Relaxed structures: Ga2AlPAs2

Biaxial strain was applied to Ga2AlPAs2 in the (001) plane. Positive strain is tensile. Indices refer to the conventional cell of the ordered crystal (I-4m2). The atoms and the rest of the lattice relaxed, so that the only stress is the imposed one.

Ga2AlPAs2 (I-4m2), relaxed in r2SCAN (GPAW):
{"group": "I-4m2", "cell": {"a": 3.971, "c": 16.824}, "sites": [["Al", "2b", 0, 0, 0.5], ["As", "4f", 0, 0.5, 0.0849], ["Ga", "4e", 0, 0, 0.1703], ["P", "2d", 0, 0.5, 0.75]]}

Ga2AlPAs2 (I-4m2), relaxed in optB88-vdW (CP2K):
{"group": "I-4m2", "cell": {"a": 4.018, "c": 17.002}, "sites": [["Al", "2b", 0, 0, 0.5], ["As", "4f", 0, 0.5, 0.0844], ["Ga", "4e", 0, 0, 0.1709], ["P", "2d", 0, 0.5, 0.75]]}

Ga2AlPAs2 (I-4m2), +1% biaxial strain in the (001) plane, relaxed in PBE (VASP):
{"group": "I-4m2", "cell": {"a": 4.045, "c": 16.819}, "sites": [["Al", "2b", 0, 0, 0.5], ["As", "4f", 0, 0.5, 0.0848], ["Ga", "4e", 0, 0, 0.1707], ["P", "2d", 0, 0.5, 0.75]]}

Ga2AlPAs2 (I-4m2), +1% biaxial strain in the (001) plane, relaxed in r2SCAN (GPAW):
{"group": "I-4m2", "cell": {"a": 4.011, "c": 16.67}, "sites": [["Al", "2b", 0, 0, 0.5], ["As", "4f", 0, 0.5, 0.0848], ["Ga", "4e", 0, 0, 0.1703], ["P", "2d", 0, 0.5, 0.75]]}

Ga2AlPAs2 (I-4m2), +2% biaxial strain in the (001) plane, relaxed in PBE (VASP):
{"group": "I-4m2", "cell": {"a": 4.085, "c": 16.669}, "sites": [["Al", "2b", 0, 0, 0.5], ["As", "4f", 0, 0.5, 0.0848], ["Ga", "4e", 0, 0, 0.1707], ["P", "2d", 0, 0.5, 0.75]]}

Ga2AlPAs2 (I-4m2), +2% biaxial strain in the (001) plane, relaxed in r2SCAN (GPAW):
{"group": "I-4m2", "cell": {"a": 4.05, "c": 16.514}, "sites": [["Al", "2b", 0, 0, 0.5], ["As", "4f", 0, 0.5, 0.0847], ["Ga", "4e", 0, 0, 0.1703], ["P", "2d", 0, 0.5, 0.75]]}

Ga2AlPAs2 (I-4m2), +2% biaxial strain in the (001) plane, relaxed in optB88-vdW (CP2K):
{"group": "I-4m2", "cell": {"a": 4.098, "c": 16.703}, "sites": [["Al", "2b", 0, 0, 0.5], ["As", "4f", 0, 0.5, 0.0843], ["Ga", "4e", 0, 0, 0.1709], ["P", "2d", 0, 0.5, 0.75]]}

Ga2AlPAs2 (I-4m2), +3% biaxial strain in the (001) plane, relaxed in PBE (VASP):
{"group": "I-4m2", "cell": {"a": 4.125, "c": 16.515}, "sites": [["Al", "2b", 0, 0, 0.5], ["As", "4f", 0, 0.5, 0.0847], ["Ga", "4e", 0, 0, 0.1707], ["P", "2d", 0, 0.5, 0.75]]}

Ga2AlPAs2 (I-4m2), +3% biaxial strain in the (001) plane, relaxed in r2SCAN (GPAW):
{"group": "I-4m2", "cell": {"a": 4.09, "c": 16.355}, "sites": [["Al", "2b", 0, 0, 0.5], ["As", "4f", 0, 0.5, 0.0847], ["Ga", "4e", 0, 0, 0.1703], ["P", "2d", 0, 0.5, 0.75]]}

Ga2AlPAs2 (I-4m2), +3% biaxial strain in the (001) plane, relaxed in optB88-vdW (CP2K):
{"group": "I-4m2", "cell": {"a": 4.138, "c": 16.55}, "sites": [["Al", "2b", 0, 0, 0.5], ["As", "4f", 0, 0.5, 0.0842], ["Ga", "4e", 0, 0, 0.1709], ["P", "2d", 0, 0.5, 0.75]]}

Ga2AlPAs2 (I-4m2), +3% biaxial strain in the (001) plane, other dimensions held, relaxed in PBE (VASP):
{"group": "I-4m2", "cell": {"a": 4.125, "c": 16.968}, "sites": [["Al", "2b", 0, 0, 0.5], ["As", "4f", 0, 0.5, 0.0847], ["Ga", "4e", 0, 0, 0.1706], ["P", "2d", 0, 0.5, 0.75]]}

Ga2AlPAs2 (I-4m2), +3% biaxial strain in the (001) plane, other dimensions held, relaxed in r2SCAN (GPAW):
{"group": "I-4m2", "cell": {"a": 4.09, "c": 16.824}, "sites": [["Al", "2b", 0, 0, 0.5], ["As", "4f", 0, 0.5, 0.0847], ["Ga", "4e", 0, 0, 0.1702], ["P", "2d", 0, 0.5, 0.75]]}

Ga2AlPAs2 (I-4m2), +3% biaxial strain in the (001) plane, other dimensions held, relaxed in optB88-vdW (CP2K):
{"group": "I-4m2", "cell": {"a": 4.138, "c": 17.002}, "sites": [["Al", "2b", 0, 0, 0.5], ["As", "4f", 0, 0.5, 0.0842], ["Ga", "4e", 0, 0, 0.1708], ["P", "2d", 0, 0.5, 0.75]]}
